Relaxed structures: SrScAgSSe2

Films of SrScAgSSe2 with (110) faces were cut to different thicknesses. Each has the bulk's composition, and bare surfaces. Indices refer to the conventional cell of the ordered crystal (Cmcm). The in-plane lattice was held at the bulk's, and all atoms relaxed.

SrScAgSSe2 (Cmcm), relaxed in r2SCAN+D3(BJ)-ATM:
{"group": "Cmcm", "cell": {"a": 4.031, "b": 13.379, "c": 10.096}, "sites": [["Ag", "4c", 0, 0.4719, 0.75], ["S", "4c", 0, 0.0807, 0.75], ["Sc", "4a", 0, 0, 0], ["Se", "8f", 0, 0.361, 0.5439], ["Sr", "4c", 0, 0.2552, 0.25]]}

The (110) surface of SrScAgSSe2 (Cmcm), 3.8 Å film, relaxed in HSE06:
12
Lattice="10.1513 0 0 0 7.0239 0 0 0 16.6145" pbc="T T F"
Ag 2.538 0.103 6.362
Se 0.236 1.059 6.972
Se 4.84 1.059 6.972
Sr 7.613 2.082 8.004
Sc 0 5.854 8.307
Sc 5.076 5.854 8.307
S 7.613 6.249 8.254
S 2.538 5.46 8.36
Sr 2.538 2.602 8.611
Se 5.312 3.626 9.643
Se 9.915 3.626 9.643
Ag 7.613 4.582 10.252

The (110) surface of SrScAgSSe2 (Cmcm), 3.8 Å film, relaxed in PBEsol:
12
Lattice="9.9965 0 0 0 6.9231 0 0 0 16.6145" pbc="T T F"
Ag 2.499 0.015 6.617
Se 0.25 1.089 6.974
Se 4.748 1.089 6.974
Sr 7.497 2.06 7.955
S 7.497 6.128 8.037
Sc 0 5.77 8.307
Sc 4.998 5.77 8.307
S 2.499 5.413 8.577
Sr 2.499 2.558 8.659
Se 5.248 3.529 9.64
Se 9.746 3.529 9.64
Ag 7.497 4.603 9.998

The (110) surface of SrScAgSSe2 (Cmcm), 3.8 Å film, relaxed in r2SCAN:
12
Lattice="10.1508 0 0 0 7.0284 0 0 0 16.6145" pbc="T T F"
Ag 2.538 0.13 6.429
Se 0.227 1.066 6.956
Se 4.849 1.066 6.956
Sr 7.613 2.086 7.994
S 7.613 6.247 8.239
Sc 0 5.858 8.307
Sc 5.075 5.858 8.307
S 2.538 5.469 8.376
Sr 2.538 2.602 8.62
Se 5.302 3.621 9.659
Se 9.924 3.621 9.659
Ag 7.613 4.558 10.186

The (110) surface of SrScAgSSe2 (Cmcm), 3.8 Å film, relaxed in r2SCAN+D3(BJ)-ATM:
12
Lattice="10.0995 0 0 0 6.9887 0 0 0 16.6145" pbc="T T F"
Ag 2.525 0.117 6.418
Se 0.223 1.069 6.944
Se 4.827 1.069 6.944
Sr 7.575 2.086 7.988
S 7.575 6.205 8.226
Sc 0 5.825 8.307
Sc 5.05 5.825 8.307
S 2.525 5.445 8.389
Sr 2.525 2.575 8.626
Se 5.273 3.593 9.67
Se 9.876 3.593 9.67
Ag 7.575 4.544 10.196

The (110) surface of SrScAgSSe2 (Cmcm), 7.7 Å film, relaxed in HSE06:
24
Lattice="10.1513 0 0 0 7.0239 0 0 0 20.4397" pbc="T T F"
Ag 2.538 6.979 6.208
Se 0.271 0.992 6.845
Se 4.805 0.992 6.845
Sr 7.613 1.951 7.624
S 2.538 5.001 7.877
S 7.613 6.074 7.966
Sc 0.039 5.943 8.409
Sc 5.037 5.943 8.409
Sr 2.538 2.21 8.648
Se 5.43 3.441 9.689
Se 9.797 3.441 9.689
Ag 7.613 4.867 10.17
Ag 2.538 5.672 10.27
Se 0.355 0.075 10.751
Se 4.721 0.075 10.751
Sr 7.613 1.305 11.792
Sc 5.115 4.597 12.031
Sc 10.112 4.597 12.031
S 2.538 4.465 12.474
S 7.613 5.538 12.563
Sr 2.538 1.564 12.816
Se 5.347 2.523 13.595
Se 9.88 2.523 13.595
Ag 7.613 3.561 14.232

The (110) surface of SrScAgSSe2 (Cmcm), 7.7 Å film, relaxed in PBEsol:
24
Lattice="9.9965 0 0 0 6.9231 0 0 0 20.4397" pbc="T T F"
Ag 2.499 6.849 6.517
Se 0.277 1.037 6.91
Se 4.721 1.037 6.91
Sr 7.497 1.982 7.626
S 2.499 4.823 7.909
S 7.497 6.011 7.97
Sc 0.058 5.858 8.414
Sc 4.94 5.858 8.414
Sr 2.499 2.12 8.854
Se 5.417 3.357 9.717
Se 9.577 3.357 9.717
Ag 7.497 4.909 10.173
Ag 2.499 5.479 10.267
Se 0.419 0.108 10.723
Se 4.579 0.108 10.723
Sr 7.497 1.345 11.586
Sc 5.057 4.53 12.026
Sc 9.938 4.53 12.026
S 2.499 4.377 12.47
S 7.497 5.565 12.53
Sr 2.499 1.483 12.814
Se 5.275 2.428 13.529
Se 9.72 2.428 13.529
Ag 7.497 3.539 13.923

The (110) surface of SrScAgSSe2 (Cmcm), 7.7 Å film, relaxed in r2SCAN:
24
Lattice="10.1508 0 0 0 7.0284 0 0 0 20.4397" pbc="T T F"
Ag 2.538 6.996 6.338
Se 0.273 1.022 6.856
Se 4.802 1.022 6.856
Sr 7.613 1.999 7.606
S 2.538 4.963 7.863
S 7.613 6.11 7.979
Sc 0.047 5.961 8.399
Sc 5.028 5.961 8.399
Sr 2.538 2.198 8.737
Se 5.473 3.439 9.701
Se 9.753 3.439 9.701
Ag 7.613 4.941 10.189
Ag 2.538 5.604 10.251
Se 0.398 0.079 10.738
Se 4.678 0.079 10.738
Sr 7.613 1.319 11.702
Sc 5.123 4.585 12.04
Sc 10.103 4.585 12.04
S 2.538 4.436 12.461
S 7.613 5.582 12.577
Sr 2.538 1.519 12.834
Se 5.348 2.495 13.583
Se 9.878 2.495 13.583
Ag 7.613 3.55 14.102

The (110) surface of SrScAgSSe2 (Cmcm), 7.7 Å film, relaxed in r2SCAN+D3(BJ)-ATM:
24
Lattice="10.0995 0 0 0 6.9887 0 0 0 20.4397" pbc="T T F"
Ag 2.525 6.945 6.358
Se 0.272 1.028 6.868
Se 4.777 1.028 6.868
Sr 7.575 2.002 7.612
S 2.525 4.911 7.864
S 7.575 6.053 7.955
Sc 0.049 5.916 8.394
Sc 5.001 5.916 8.394
Sr 2.525 2.162 8.774
Se 5.451 3.412 9.716
Se 9.698 3.412 9.716
Ag 7.575 4.943 10.187
Ag 2.525 5.543 10.253
Se 0.401 0.086 10.724
Se 4.648 0.086 10.724
Sr 7.575 1.336 11.666
Sc 5.099 4.57 12.046
Sc 10.05 4.57 12.046
S 2.525 4.433 12.485
S 7.575 5.575 12.576
Sr 2.525 1.495 12.828
Se 5.322 2.469 13.572
Se 9.827 2.469 13.572
Ag 7.575 3.541 14.081

The (110) surface of SrScAgSSe2 (Cmcm), 11.5 Å film, relaxed in HSE06:
36
Lattice="10.1513 0 0 0 7.0239 0 0 0 24.265" pbc="T T F"
Ag 2.538 0.135 6.269
Se 0.246 1.055 6.863
Se 4.829 1.055 6.863
Sr 7.613 2.202 7.428
S 2.538 5.078 7.841
Sc 0.054 6.049 8.461
Sc 5.021 6.049 8.461
S 7.613 6.595 8.461
Sr 2.538 2.346 8.886
Se 5.498 3.513 9.594
Se 9.729 3.513 9.594
Ag 7.613 4.809 10.241
Ag 2.538 5.725 10.231
Se 0.439 0.063 10.842
Se 4.637 0.063 10.842
Sr 7.613 1.248 11.161
S 2.538 3.695 11.717
Sc 0 4.685 12.132
Sc 5.076 4.685 12.132
S 7.613 5.675 12.548
Sr 2.538 1.098 13.104
Se 5.514 2.283 13.423
Se 9.713 2.283 13.423
Ag 7.613 3.645 14.034
Ag 2.538 4.561 14.024
Se 0.422 5.856 14.671
Se 4.653 5.856 14.671
Sr 7.613 0 15.379
S 2.538 2.775 15.804
Sc 5.13 3.32 15.804
Sc 10.097 3.32 15.804
S 7.613 4.291 16.424
Sr 2.538 0.143 16.837
Se 5.322 1.291 17.402
Se 9.905 1.291 17.402
Ag 7.613 2.211 17.996

The (110) surface of SrScAgSSe2 (Cmcm), 11.5 Å film, relaxed in PBEsol:
36
Lattice="9.9965 0 0 0 6.9231 0 0 0 24.265" pbc="T T F"
Ag 2.499 0.056 6.597
Se 0.255 1.089 6.945
Se 4.743 1.089 6.945
Sr 7.497 2.209 7.488
S 2.499 4.895 7.908
S 7.497 6.473 8.437
Sc 0.067 5.95 8.484
Sc 4.931 5.95 8.484
Sr 2.499 2.233 9.043
Se 5.44 3.415 9.646
Se 9.555 3.415 9.646
Ag 7.497 4.796 10.254
Ag 2.499 5.584 10.263
Se 0.461 0.093 10.842
Se 4.537 0.093 10.842
Sr 7.497 1.277 11.136
S 2.499 3.602 11.738
Sc 0 4.618 12.132
Sc 4.998 4.618 12.132
S 7.497 5.633 12.527
Sr 2.499 1.035 13.129
Se 5.459 2.219 13.423
Se 9.535 2.219 13.423
Ag 7.497 3.651 14.002
Ag 2.499 4.439 14.011
Se 0.442 5.82 14.619
Se 4.557 5.82 14.619
Sr 7.497 0.079 15.222
S 2.499 2.762 15.828
Sc 5.065 3.285 15.781
Sc 9.929 3.285 15.781
S 7.497 4.341 16.357
Sr 2.499 0.103 16.777
Se 5.253 1.223 17.32
Se 9.742 1.223 17.32
Ag 7.497 2.257 17.668

The (110) surface of SrScAgSSe2 (Cmcm), 11.5 Å film, relaxed in r2SCAN:
36
Lattice="10.1508 0 0 0 7.0284 0 0 0 24.265" pbc="T T F"
Ag 2.538 0.119 6.398
Se 0.24 1.055 6.853
Se 4.835 1.055 6.853
Sr 7.613 2.212 7.425
S 2.538 5.031 7.833
Sc 0.056 6.047 8.447
Sc 5.019 6.047 8.447
S 7.613 6.588 8.459
Sr 2.538 2.316 8.927
Se 5.515 3.501 9.599
Se 9.711 3.501 9.599
Ag 2.538 5.699 10.212
Ag 7.613 4.82 10.259
Se 0.458 0.064 10.827
Se 4.617 0.064 10.827
Sr 7.613 1.266 11.15
S 2.538 3.683 11.716
Sc 0 4.688 12.132
Sc 5.075 4.688 12.132
S 7.613 5.692 12.549
Sr 2.538 1.081 13.115
Se 5.534 2.284 13.438
Se 9.693 2.284 13.438
Ag 2.538 4.555 14.006
Ag 7.613 3.677 14.053
Se 0.44 5.875 14.666
Se 4.635 5.875 14.666
Sr 7.613 0.031 15.338
S 2.538 2.787 15.806
Sc 5.131 3.329 15.818
Sc 10.095 3.329 15.818
S 7.613 4.345 16.432
Sr 2.538 0.135 16.839
Se 5.316 1.292 17.412
Se 9.911 1.292 17.412
Ag 7.613 2.228 17.867

The (110) surface of SrScAgSSe2 (Cmcm), 11.5 Å film, relaxed in r2SCAN+D3(BJ)-ATM:
36
Lattice="10.0995 0 0 0 6.9887 0 0 0 24.265" pbc="T T F"
Ag 2.525 0.094 6.423
Se 0.245 1.064 6.876
Se 4.805 1.064 6.876
Sr 7.575 2.218 7.442
S 2.525 4.978 7.848
Sc 0.058 6.006 8.454
Sc 4.992 6.006 8.454
S 7.575 6.541 8.45
Sr 2.525 2.276 8.962
Se 5.488 3.468 9.617
Se 9.661 3.468 9.617
Ag 2.525 5.656 10.224
Ag 7.575 4.802 10.266
Se 0.457 0.072 10.828
Se 4.592 0.072 10.828
Sr 7.575 1.274 11.146
S 2.525 3.647 11.719
Sc 0 4.661 12.132
Sc 5.05 4.661 12.132
S 7.575 5.675 12.546
Sr 2.525 1.06 13.119
Se 5.507 2.262 13.437
Se 9.642 2.262 13.437
Ag 7.575 3.667 14.041
Ag 2.525 4.521 13.999
Se 0.438 5.855 14.648
Se 4.611 5.855 14.648
Sr 7.575 0.058 15.302
S 2.525 2.782 15.815
Sc 5.107 3.316 15.811
Sc 10.042 3.316 15.811
S 7.575 4.345 16.417
Sr 2.525 0.116 16.823
Se 5.295 1.27 17.389
Se 9.855 1.27 17.389
Ag 7.575 2.24 17.842
